Relaxed structures: SnGeO2

In SnGeO2, every Sn atom was replaced by Cu, Zn or Pb. Each began in the structure of SnGeO2, and the atoms and the lattice relaxed within its symmetry.

CuGeO2 (P4/nmm), held on the lattice of SnGeO2, relaxed in rev-vdW-DF2 (VASP):
{"group": "P4/nmm", "origin": 2, "cell": {"a": 3.73, "c": 9.284}, "sites": [["Cu", "2c", 0.25, 0.25, 0.21], ["Ge", "2c", 0.25, 0.25, 0.6373], ["O", "4f", 0.25, 0.75, 0.253]]}
